Relaxed structures: In3GaS4

In In3GaS4, one In atom in 12 (site 3 of 3) was replaced by Al, Sn or Pb. All runs used one cell of 32 atoms, in which the atoms and the lattice relaxed.

In3GaS4 (P3m1), relaxed in PBE+D3(BJ) (VASP):
{"group": "P3m1", "cell": {"a": 3.8, "c": 16.037}, "sites": [["Ga", "1a", 0, 0, 0.1632], ["In", "1a", 0, 0, 0.3271], ["In", "1c", "2/3", "1/3", 0.6641], ["In", "1c", "2/3", "1/3", 0.8382], ["S", "1a", 0, 0, 0.5876], ["S", "1a", 0, 0, 0.915], ["S", "1c", "2/3", "1/3", 0.1011], ["S", "1c", "2/3", "1/3", 0.4038]]}

Al substituting for In (site 3 of 3) in In3GaS4 (P3m1), 1 in 12, relaxed in PBE+D3(BJ) (VASP):
{"group": "P3m1", "cell": {"a": 7.555, "c": 16.022}, "sites": [["Al", "1a", 0, 0, 0.1484], ["Ga", "1c", "2/3", "1/3", 0.8372], ["Ga", "3d", 0.1668, 0.3337, 0.837], ["In", "1a", 0, 0, 0.3179], ["In", "1c", "2/3", "1/3", 0.6729], ["In", "3d", 0.0001, 0.5, 0.3391], ["In", "3d", 0.1666, 0.3332, 0.6731], ["In", "3d", 0.5031, 0.0062, 0.1653], ["S", "1a", 0, 0, 0.5957], ["S", "1a", 0, 0, 0.8996], ["S", "1c", "2/3", "1/3", 0.0832], ["S", "1c", "2/3", "1/3", 0.4158], ["S", "3d", 0.0003, 0.5001, 0.9001], ["S", "3d", 0.0003, 0.5002, 0.5956], ["S", "3d", 0.1601, 0.3202, 0.0902], ["S", "3d", 0.1604, 0.3207, 0.4094]]}

Sn substituting for In (site 3 of 3) in In3GaS4 (P3m1), 1 in 12, relaxed in PBE+D3(BJ) (VASP):
{"group": "P3m1", "cell": {"a": 7.621, "c": 16.074}, "sites": [["Ga", "1c", "2/3", "1/3", 0.8363], ["Ga", "3d", 0.1668, 0.3336, 0.8366], ["In", "1a", 0, 0, 0.3404], ["In", "1c", "2/3", "1/3", 0.6727], ["In", "3d", 0.0015, 0.5008, 0.3374], ["In", "3d", 0.1667, 0.3334, 0.6728], ["In", "3d", 0.5003, 0.0005, 0.1635], ["S", "1a", 0, 0, 0.5965], ["S", "1a", 0, 0, 0.8981], ["S", "1c", "2/3", "1/3", 0.0862], ["S", "1c", "2/3", "1/3", 0.4118], ["S", "3d", 0, 0.5, 0.5965], ["S", "3d", 0.1694, 0.3387, 0.4149], ["S", "3d", 0.173, 0.346, 0.0818], ["S", "3d", 0.5002, 0.0004, 0.8981], ["Sn", "1a", 0, 0, 0.1533]]}

Pb substituting for In (site 3 of 3) in In3GaS4 (P3m1), 1 in 12, relaxed in PBE+D3(BJ) (VASP):
{"group": "P3m1", "cell": {"a": 7.639, "c": 16.094}, "sites": [["Ga", "1c", "2/3", "1/3", 0.836], ["Ga", "3d", 0.1667, 0.3334, 0.8363], ["In", "1a", 0, 0, 0.3526], ["In", "1c", "2/3", "1/3", 0.6728], ["In", "3d", 0.0017, 0.5009, 0.3352], ["In", "3d", 0.0028, 0.5014, 0.161], ["In", "3d", 0.1668, 0.3336, 0.6727], ["Pb", "1a", 0, 0, 0.1603], ["S", "1a", 0, 0, 0.5968], ["S", "1a", 0, 0, 0.8976], ["S", "1c", "2/3", "1/3", 0.0869], ["S", "1c", "2/3", "1/3", 0.4096], ["S", "3d", 0.1737, 0.3475, 0.4165], ["S", "3d", 0.1748, 0.3495, 0.0797], ["S", "3d", 0.5002, 0.0004, 0.5969], ["S", "3d", 0.5002, 0.0005, 0.8973]]}
